Relaxed structures: Mn3Sn

The outermost plane of Sn on both faces of a (10-10) film of Mn3Sn was replaced by Ge, Pt or Pb. The film has 16 atoms in its cell. They relaxed, at the in-plane lattice that an earlier step gave it.

A (10-10) film of Mn3Sn, about 9 Å thick, spin-polarized, relaxed in PBEsol (doubtful):
16
Lattice="5.3661 0 0 0 4.247 0 0 0 20.7445" pbc="T T F"
Sn 0 3.185 6.321
Mn 2.683 3.185 6.88
Mn 1.396 1.062 7.271
Mn 3.97 1.062 7.271
Mn 1.39 3.185 8.775
Mn 3.976 3.185 8.775
Mn 2.683 1.062 9.265
Sn 0 1.062 9.643
Sn 2.683 3.185 11.102
Mn 0 3.185 11.48
Mn 1.293 1.062 11.969
Mn 4.073 1.062 11.969
Mn 1.287 3.185 13.473
Mn 4.079 3.185 13.473
Mn 0 1.062 13.865
Sn 2.683 1.062 14.424

A (10-10) film of Mn3Sn, about 9 Å thick, with Ge for the outermost Sn, spin-polarized, relaxed in PBEsol (doubtful):
16
Lattice="5.3661 0 0 0 4.247 0 0 0 21.1021" pbc="T T F"
Ge 0 3.185 6.79
Mn 2.683 3.185 7.11
Mn 1.301 1.062 7.388
Mn 4.065 1.062 7.388
Mn 1.366 3.185 8.967
Mn 4 3.185 8.967
Mn 2.683 1.062 9.388
Sn 0 1.062 9.845
Sn 2.683 3.185 11.257
Mn 0 3.185 11.715
Mn 1.317 1.062 12.135
Mn 4.049 1.062 12.135
Mn 1.382 3.185 13.714
Mn 3.984 3.185 13.714
Mn 0 1.062 13.992
Ge 2.683 1.062 14.312

A (10-10) film of Mn3Sn, about 9 Å thick, with Pt for the outermost Sn, spin-polarized, relaxed in PBEsol (doubtful):
16
Lattice="5.3661 0 0 0 4.247 0 0 0 21.1021" pbc="T T F"
Pt 0 3.185 6.795
Mn 2.683 3.185 6.873
Mn 1.388 1.062 7.438
Mn 3.978 1.062 7.438
Mn 1.412 3.185 8.942
Mn 3.954 3.185 8.942
Mn 2.683 1.062 9.418
Sn 0 1.062 9.832
Sn 2.683 3.185 11.27
Mn 0 3.185 11.685
Mn 1.271 1.062 12.16
Mn 4.095 1.062 12.16
Mn 1.295 3.185 13.664
Mn 4.071 3.185 13.664
Mn 0 1.062 14.229
Pt 2.683 1.062 14.307

A (10-10) film of Mn3Sn, about 9 Å thick, with Pb for the outermost Sn, spin-polarized, relaxed in PBEsol (doubtful):
16
Lattice="5.3661 0 0 0 4.247 0 0 0 21.1021" pbc="T T F"
Pb 0 3.185 6.311
Mn 2.683 3.185 7.066
Mn 1.418 1.062 7.473
Mn 3.948 1.062 7.473
Mn 1.391 3.185 8.945
Mn 3.975 3.185 8.945
Mn 2.683 1.062 9.458
Sn 0 1.062 9.821
Sn 2.683 3.185 11.281
Mn 0 3.185 11.644
Mn 1.292 1.062 12.158
Mn 4.074 1.062 12.158
Mn 1.265 3.185 13.629
Mn 4.101 3.185 13.629
Mn 0 1.062 14.036
Pb 2.683 1.062 14.791
